TiCu2Ge (P4/mmm)

The starting structure is a calculated one from the Alexandria database (agm001246255).

r2SCAN: meta-GGA DFT (our DFT code), gave the structure
HSE06: hybrid DFT (our DFT code), relaxed for itself

Computing times, on virtual CPUs of a shared AMD EPYC server
Method | k-points | One run
r2SCAN (our DFT code) | 10×10×9 | 24 s on 1 CPU
OFR2 (VASP) | 10×10×9 | not given
r2SCAN+rVV10 (VASP) | 10×10×9 | not given
HSEsol (our DFT code) | 8×8×7 | 35 s on 2 CPUs
HSE06 (our DFT code) | 8×8×7 | 37 s on 2 CPUs
One run is the wall time to compute the 4-atom cell from scratch, at fixed geometry with those k-points, plus any analysis of its bands, orbitals and charges, which differs between methods.

The plasma energy is the unscreened one, from the bands' slopes on the Fermi surface, which was sampled on a fine grid of its own, and not on the k-mesh. It is not the plasmon's energy, which is shifted by transitions between bands. Among metals that have been measured, Drude fits to optical data mostly come within 10% of such values for simple and noble metals. They are up to about 40% lower for transition metals and their compounds, and lower still for strongly correlated ones. The mean over directions is a root mean square. The resistivity is only the part that phonons cause in a perfect, ordered crystal, by the Boltzmann equation with harmonic phonons and no thermal expansion. In tests, half of 74 compounds measured 1.1 to 2 times r2SCAN's value, or 1.2 to 2.1 times PBEsol's, in part from their defects. A quarter measured more, carbides often several times as much, and a few about a third less than was computed. The mean over directions is the inverse of the mean conductivity, and is near a polycrystal's value. HSE06 tends to make a metal's bands too wide and its moments too large, so a GGA is often nearer to measurement.

Tetragonal, P4/mmm (No. 123), with a = 3.686 Å, c = 4.001 Å
Ti 1a (0, 0, 0)
Cu 2e (0, 1/2, 1/2)
Ge 1c (1/2, 1/2, 0)

At 0 K, r2SCAN finds no imaginary vibration in a supercell of 192 atoms.

Property | Method and value
Formation energy (eV/atom) | r2SCAN gives −0.249, HSE06 gives −0.271
Volume per atom (Å³) | r2SCAN gives 13.60, HSE06 gives 13.92
Resistivity from phonons at 300 K (mean over directions), in μΩ cm | r2SCAN gives 24.4
Drude plasma energy (mean over directions), in eV | r2SCAN gives 4.33

It has no band gap in r2SCAN. It has none in HSEsol or HSE06 either.